Trigonal Ba2NiP from first principles

The starting structure is a calculated one from the Alexandria database (agm005731664).

The geometry is from PBEsol (our DFT code, 420 eV cutoff) under symmetry constraints. Single-point runs followed with the hybrid HSE06 (our DFT code). Values from the machine-learned potential PET-OMat-S follow a separate relaxation.

Computing times, on virtual CPUs of a shared AMD EPYC server
Method | k-points | One run
PBEsol (our DFT code) | 11×11×11 | 66 s on 1 CPU
r2SCAN (VASP) | 11×11×11 | not given
r2SCAN-L (VASP) | 11×11×11 | not given
mBEEF (VASP) | 11×11×11 | not given
HSE06 (our DFT code) | 10×10×10 | 64 s on 12 CPUs
PET-OMat-S | n/a | under 1 s on 1 CPU
PBEsol+DMFT (w2dynamics) | 10×10×10 | not given
One run is the wall time to compute the 4-atom cell from scratch, at fixed geometry with those k-points, plus any analysis of its bands, orbitals and charges, which differs between methods. DMFT's k-points and times are for primitive cells, which can have fewer atoms, and one run covers its bands and all the iterations of its loop.

The properties listed below are for a state with no moment on Ni. The formation energy's elemental references include orthorhombic P. The Fermi velocity is from interpolated bands, which at times puts it 10 to 20% too low. HSE06 tends to make a metal's bands too wide and its moments too large, so a GGA is often nearer to measurement. The density of states is a broadened average over interpolated bands, and can be 20% or more from the value at the Fermi level itself.

The crystal is trigonal (R3m). Its primitive cell in fractional coordinates:
a, b, c = 4.09, 4.09, 8.869 Å; α, β, γ = 103.33°, 90°, 120°
P 0.2517 0.5033 0.755
Ni 0.585 0.1701 0.7551
Ba 0.9993 0.9986 0.9979
Ba 0.8375 0.675 0.5125

Property | PBEsol | HSE06 | PET-OMat-S
Formation energy (eV/atom) | −0.683 | n/a | −0.604
Volume per atom (Å³) | 30.97 | n/a | 32.92
Density of states at E_F (states/eV per atom) | 0.66 | 0.54 | n/a
Highest phonon at Γ (cm⁻¹) | 249 | n/a | 205
Mean Fermi velocity (10⁵ m/s) | 3.5 | 4.1 | n/a

It has no band gap in PBEsol. It has none in HSE06 either. Dynamical mean-field theory (PBEsol+DMFT in w2dynamics; U = 8.5 eV and J = 0.93 eV on Ni d; a static U of 2 eV on P p) describes the paramagnet at 600 K. Such results depend on U and J, and some true Mott insulators stay metals. The paramagnet is a Fermi liquid. It has a mass enhancement of 1.1 and no large unscreened d moment.

At 0 K, PBEsol finds no imaginary vibration at the zone centre, though PET-OMat-S finds almost no stiffness against one strain.